Relaxed structures: BaMg8Al4

One point defect at a time was put into BaMg8Al4: Mg vacancy (10-fold site); Al-on-Mg antisite (10-fold site); Ba interstitial. The perfect cell has 52 atoms. Its lattice was held, and the atoms relaxed.

BaMg8Al4 (I4/mmm), relaxed in r2SCAN:
{"group": "I4/mmm", "cell": {"a": 10.05, "c": 5.765}, "sites": [["Al", "8f", 0.25, 0.25, 0.25], ["Ba", "2a", 0, 0, 0], ["Mg", "8i", 0, 0.3526, 0], ["Mg", "8j", 0, 0.222, 0.5]]}

BaMg8Al4 (I4/mmm), relaxed in PBEsol:
{"group": "I4/mmm", "cell": {"a": 10.008, "c": 5.749}, "sites": [["Al", "8f", 0.25, 0.25, 0.25], ["Ba", "2a", 0, 0, 0], ["Mg", "8i", 0, 0.3519, 0], ["Mg", "8j", 0, 0.2207, 0.5]]}

A neutral Mg vacancy (10-fold site) in BaMg8Al4 (I4/mmm), 52-atom cell, relaxed in r2SCAN:
{"group": "Fmm2", "cell": {"a": 11.531, "b": 20.1, "c": 20.1}, "sites": [["Al", "16e", 0.1217, 0.1254, 0.1249], ["Al", "16e", 0.1249, 0.1252, 0.3753], ["Al", "16e", 0.1252, 0.1248, 0.8752], ["Al", "16e", 0.1266, 0.1237, 0.6246], ["Ba", "8c", 0, 0.2497, 0.7504], ["Ba", "8d", 0.2473, 0, 0.0005], ["Mg", "4a", 0, 0, 0.3887], ["Mg", "4a", 0, 0, 0.6107], ["Mg", "4a", 0, 0, 0.8882], ["Mg", "8b", 0.25, 0.25, 0.1393], ["Mg", "8b", 0.25, 0.25, 0.3608], ["Mg", "8c", 0, 0.0735, 0.2489], ["Mg", "8c", 0, 0.0735, 0.75], ["Mg", "8c", 0, 0.1097, 0.5002], ["Mg", "8c", 0, 0.1103, 0.0004], ["Mg", "8c", 0, 0.2492, 0.574], ["Mg", "8c", 0, 0.2499, 0.9267], ["Mg", "8d", 0.2459, 0, 0.1761], ["Mg", "8d", 0.2493, 0, 0.3238], ["Mg", "16e", 0.2489, 0.1392, 0.2499], ["Mg", "16e", 0.249, 0.1762, 0]]}

A neutral Mg vacancy (10-fold site) in BaMg8Al4 (I4/mmm), 52-atom cell, relaxed in PBEsol:
{"group": "Fmm2", "cell": {"a": 11.498, "b": 20.016, "c": 20.016}, "sites": [["Al", "16e", 0.1219, 0.1248, 0.1249], ["Al", "16e", 0.1248, 0.1253, 0.3752], ["Al", "16e", 0.1251, 0.1248, 0.8754], ["Al", "16e", 0.1265, 0.1238, 0.6246], ["Ba", "8c", 0, 0.2498, 0.7505], ["Ba", "8d", 0.2488, 0, 0.0001], ["Mg", "4a", 0, 0, 0.3893], ["Mg", "4a", 0, 0, 0.6104], ["Mg", "4a", 0, 0, 0.8886], ["Mg", "8b", 0.25, 0.25, 0.1399], ["Mg", "8b", 0.25, 0.25, 0.3602], ["Mg", "8c", 0, 0.0736, 0.2486], ["Mg", "8c", 0, 0.0739, 0.75], ["Mg", "8c", 0, 0.107, 0.001], ["Mg", "8c", 0, 0.1096, 0.5002], ["Mg", "8c", 0, 0.2494, 0.9266], ["Mg", "8c", 0, 0.2498, 0.5744], ["Mg", "8d", 0.2435, 0, 0.1753], ["Mg", "8d", 0.2494, 0, 0.3239], ["Mg", "16e", 0.2484, 0.1758, 0.0001], ["Mg", "16e", 0.2491, 0.1399, 0.2499]]}

A neutral Al-on-Mg antisite (10-fold site) in BaMg8Al4 (I4/mmm), 52-atom cell, relaxed in r2SCAN:
{"group": "Fmm2", "cell": {"a": 11.531, "b": 20.1, "c": 20.1}, "sites": [["Al", "4a", 0, 0, 0.113], ["Al", "16e", 0.1241, 0.1227, 0.1248], ["Al", "16e", 0.1249, 0.125, 0.375], ["Al", "16e", 0.1251, 0.1249, 0.8753], ["Al", "16e", 0.126, 0.1246, 0.6252], ["Ba", "8c", 0, 0.2497, 0.2498], ["Ba", "8d", 0.2474, 0, 0.0011], ["Mg", "4a", 0, 0, 0.389], ["Mg", "4a", 0, 0, 0.6115], ["Mg", "4a", 0, 0, 0.8864], ["Mg", "8b", 0.25, 0.25, 0.1388], ["Mg", "8b", 0.25, 0.25, 0.3612], ["Mg", "8c", 0, 0.073, 0.2486], ["Mg", "8c", 0, 0.0738, 0.7495], ["Mg", "8c", 0, 0.108, 0.0006], ["Mg", "8c", 0, 0.1112, 0.5003], ["Mg", "8c", 0, 0.2488, 0.0733], ["Mg", "8c", 0, 0.2496, 0.9261], ["Mg", "8d", 0.2449, 0, 0.1762], ["Mg", "8d", 0.2492, 0, 0.3237], ["Mg", "16e", 0.2486, 0.1762, 0.0004], ["Mg", "16e", 0.2495, 0.1387, 0.2497]]}

A neutral Al-on-Mg antisite (10-fold site) in BaMg8Al4 (I4/mmm), 52-atom cell, relaxed in PBEsol:
{"group": "Fmm2", "cell": {"a": 11.498, "b": 20.016, "c": 20.016}, "sites": [["Al", "4a", 0, 0, 0.1124], ["Al", "16e", 0.1242, 0.1228, 0.1247], ["Al", "16e", 0.1248, 0.1251, 0.375], ["Al", "16e", 0.1251, 0.1249, 0.8752], ["Al", "16e", 0.1259, 0.1246, 0.6251], ["Ba", "8c", 0, 0.2497, 0.2498], ["Ba", "8d", 0.2471, 0, 0.0013], ["Mg", "4a", 0, 0, 0.3898], ["Mg", "4a", 0, 0, 0.6108], ["Mg", "4a", 0, 0, 0.8871], ["Mg", "8b", 0.25, 0.25, 0.1394], ["Mg", "8b", 0.25, 0.25, 0.3604], ["Mg", "8c", 0, 0.0734, 0.2487], ["Mg", "8c", 0, 0.0742, 0.7495], ["Mg", "8c", 0, 0.1071, 0.0006], ["Mg", "8c", 0, 0.1105, 0.5003], ["Mg", "8c", 0, 0.2488, 0.0738], ["Mg", "8c", 0, 0.2496, 0.9257], ["Mg", "8d", 0.2455, 0, 0.1759], ["Mg", "8d", 0.2491, 0, 0.3243], ["Mg", "16e", 0.2484, 0.1758, 0.0003], ["Mg", "16e", 0.2494, 0.1393, 0.2497]]}

A neutral Ba interstitial in BaMg8Al4 (I4/mmm), 52-atom cell, relaxed in r2SCAN:
{"group": "Fmm2", "cell": {"a": 11.531, "b": 20.1, "c": 20.1}, "sites": [["Al", "16e", 0.1228, 0.1272, 0.6155], ["Al", "16e", 0.1256, 0.1242, 0.1173], ["Al", "16e", 0.1276, 0.124, 0.3692], ["Al", "16e", 0.1289, 0.1334, 0.8683], ["Ba", "4a", 0, 0, 0.4825], ["Ba", "4a", 0, 0, 0.8105], ["Ba", "4a", 0, 0, 0.9982], ["Ba", "8b", 0.25, 0.25, 0.2426], ["Mg", "4a", 0, 0, 0.1674], ["Mg", "4a", 0, 0, 0.6506], ["Mg", "8b", 0.25, 0.25, 0.0667], ["Mg", "8b", 0.25, 0.25, 0.419], ["Mg", "8c", 0, 0.1347, 0.244], ["Mg", "8c", 0, 0.1523, 0.7408], ["Mg", "8c", 0, 0.176, 0.4927], ["Mg", "8c", 0, 0.1773, 0.9929], ["Mg", "8c", 0, 0.2449, 0.354], ["Mg", "8c", 0, 0.2468, 0.1307], ["Mg", "8d", 0.1116, 0, 0.3018], ["Mg", "8d", 0.2377, 0, 0.9041], ["Mg", "8d", 0.2488, 0, 0.5971], ["Mg", "16e", 0.2332, 0.0793, 0.7336], ["Mg", "16e", 0.2496, 0.1153, 0.9942]]}

A neutral Ba interstitial in BaMg8Al4 (I4/mmm), 52-atom cell, relaxed in PBEsol:
{"group": "Fmm2", "cell": {"a": 11.498, "b": 20.016, "c": 20.016}, "sites": [["Al", "16e", 0.1228, 0.1275, 0.6154], ["Al", "16e", 0.1256, 0.124, 0.1175], ["Al", "16e", 0.1274, 0.124, 0.3694], ["Al", "16e", 0.1285, 0.1328, 0.868], ["Ba", "4a", 0, 0, 0.4819], ["Ba", "4a", 0, 0, 0.8103], ["Ba", "4a", 0, 0, 0.9989], ["Ba", "8b", 0.25, 0.25, 0.2426], ["Mg", "4a", 0, 0, 0.167], ["Mg", "4a", 0, 0, 0.6503], ["Mg", "8b", 0.25, 0.25, 0.0672], ["Mg", "8b", 0.25, 0.25, 0.4185], ["Mg", "8c", 0, 0.1355, 0.244], ["Mg", "8c", 0, 0.1525, 0.7408], ["Mg", "8c", 0, 0.1758, 0.4925], ["Mg", "8c", 0, 0.1766, 0.9929], ["Mg", "8c", 0, 0.2451, 0.3532], ["Mg", "8c", 0, 0.2467, 0.1315], ["Mg", "8d", 0.1119, 0, 0.3021], ["Mg", "8d", 0.2358, 0, 0.9048], ["Mg", "8d", 0.2484, 0, 0.5961], ["Mg", "16e", 0.232, 0.0796, 0.7341], ["Mg", "16e", 0.2495, 0.1153, 0.9942]]}
